Relaxed structures: MnNi2Al3

Films of MnNi2Al3 with (110) faces were cut to different thicknesses. Each has the bulk's composition, and bare surfaces. The in-plane lattice was held at the bulk's, and all atoms relaxed.

The (110) surface of MnNi2Al3 (P4/mmm), 4.0 Å film, spin-polarized, relaxed in PBEsol:
12
Lattice="9.1941 0 0 0 3.9594 0 0 0 14.982" pbc="T T F"
Al 4.597 0 6.348
Al 1.768 0 6.461
Al 7.427 0 6.461
Mn 0 1.98 6.635
Ni 3.217 1.98 6.565
Ni 5.977 1.98 6.565
Mn 0 0 8.347
Ni 3.217 0 8.417
Ni 5.977 0 8.417
Al 1.768 1.98 8.521
Al 7.427 1.98 8.521
Al 4.597 1.98 8.634

The (110) surface of MnNi2Al3 (P4/mmm), 5.9 Å film, spin-polarized, relaxed in PBEsol:
18
Lattice="9.1941 0 0 0 3.9594 0 0 0 16.964" pbc="T T F"
Al 4.597 0 6.323
Al 1.71 0 6.434
Al 7.484 0 6.434
Mn 0 1.98 6.615
Ni 3.175 1.98 6.578
Ni 6.019 1.98 6.578
Mn 0 0 8.482
Ni 3.188 0 8.482
Ni 6.006 0 8.482
Al 1.712 1.98 8.482
Al 4.597 1.98 8.482
Al 7.482 1.98 8.482
Mn 0 1.98 10.349
Ni 3.175 1.98 10.386
Ni 6.019 1.98 10.386
Al 1.71 0 10.53
Al 7.484 0 10.53
Al 4.597 0 10.641

The (110) surface of MnNi2Al3 (P4/mmm), 7.9 Å film, spin-polarized, relaxed in PBEsol:
24
Lattice="9.1941 0 0 0 3.9594 0 0 0 18.946" pbc="T T F"
Al 1.701 0 6.412
Al 4.597 0 6.363
Al 7.493 0 6.412
Mn 0 1.98 6.6
Ni 3.15 1.98 6.582
Ni 6.044 1.98 6.582
Mn 0 0 8.471
Ni 3.145 0 8.504
Ni 6.049 0 8.504
Al 1.664 1.98 8.48
Al 4.597 1.98 8.463
Al 7.53 1.98 8.48
Ni 3.145 1.98 10.442
Ni 6.049 1.98 10.442
Al 1.664 0 10.466
Al 4.597 0 10.483
Al 7.53 0 10.466
Mn 0 1.98 10.475
Mn 0 0 12.346
Ni 3.15 0 12.364
Ni 6.044 0 12.364
Al 1.701 1.98 12.534
Al 7.493 1.98 12.534
Al 4.597 1.98 12.583
